Relaxed structures: Co

In pure Co, every Co atom was replaced by Sr or Ag. Each began in the structure of Co, and the atoms and the lattice relaxed within its symmetry.

Co (P63/mmc), spin-polarized, relaxed in WC (SIESTA):
{"group": "P6_3/mmc", "cell": {"a": 2.461, "c": 3.98}, "sites": [["Co", "2c", "1/3", "2/3", 0.25]]}

Sr (P63/mmc), relaxed in WC (SIESTA):
{"group": "P6_3/mmc", "cell": {"a": 4.067, "c": 6.689}, "sites": [["Sr", "2c", "1/3", "2/3", 0.25]]}
